Relaxed structures: ScCu3In2O6

Films of ScCu3In2O6 with (010) faces were cut to different thicknesses. Each has the bulk's composition, and bare surfaces. Indices refer to the conventional cell of the ordered crystal (C2/m). On the hexagonal axes of the simpler crystal in which Sc and In aren't told apart, (010) is of the type {11-20}. The in-plane lattice was held at the bulk's, and all atoms relaxed.

The (010) surface of ScCu3In2O6 (C2/m), 9.8 Å film, relaxed in PBEsol (VASP):
24
Lattice="6.038 -0.001 0 -1.7771 5.3992 0 0 0 21.2063" pbc="T T F"
O 1.674 0.714 6.553
O 2.587 4.685 6.553
Cu 0 0 6.677
In 2.13 2.699 6.666
Sc 3.019 0 8.01
O 3.467 2.056 8.211
O 0.794 3.343 8.211
Cu -0.889 2.7 8.27
Cu 0 0 9.674
O 1.738 0.556 9.695
O 2.523 4.842 9.695
In 2.13 2.699 9.858
In 3.019 0 11.349
O 3.411 2.143 11.511
Cu -0.889 2.7 11.532
O 0.85 3.256 11.511
Cu 0 0 12.936
O 1.683 0.643 12.995
O 2.578 4.755 12.995
Sc 2.13 2.699 13.196
In 3.019 0 14.54
Cu -0.889 2.7 14.529
O 3.476 1.985 14.653
O 0.785 3.413 14.653

The (010) surface of ScCu3In2O6 (C2/m), 14.8 Å film, relaxed in PBEsol (VASP):
36
Lattice="6.038 -0.001 0 -1.7771 5.3992 0 0 0 26.1301" pbc="T T F"
O 1.673 0.711 6.561
In 2.13 2.699 6.642
O 2.588 4.687 6.561
Cu 0 0 6.677
Sc 3.019 0 8.028
O 3.467 2.057 8.189
O 0.794 3.342 8.189
Cu -0.889 2.7 8.257
Cu 0 0 9.695
O 1.744 0.552 9.717
O 2.517 4.846 9.717
In 2.13 2.699 9.818
In 3.019 0 11.404
O 3.418 2.146 11.474
Cu -0.889 2.7 11.477
O 0.843 3.252 11.474
Cu 0 0 13.065
O 1.717 0.61 13.065
Sc 2.13 2.699 13.065
O 2.544 4.788 13.065
In 3.019 0 14.726
O 3.418 2.146 14.656
Cu -0.889 2.7 14.654
O 0.843 3.252 14.656
In 2.13 2.699 16.312
Cu 0 0 16.435
O 1.744 0.552 16.413
O 2.517 4.846 16.413
O 3.467 2.057 17.941
Cu -0.889 2.7 17.873
O 0.794 3.342 17.941
Sc 3.019 0 18.102
Cu 0 0 19.453
In 2.13 2.699 19.488
O 1.673 0.711 19.569
O 2.588 4.687 19.569
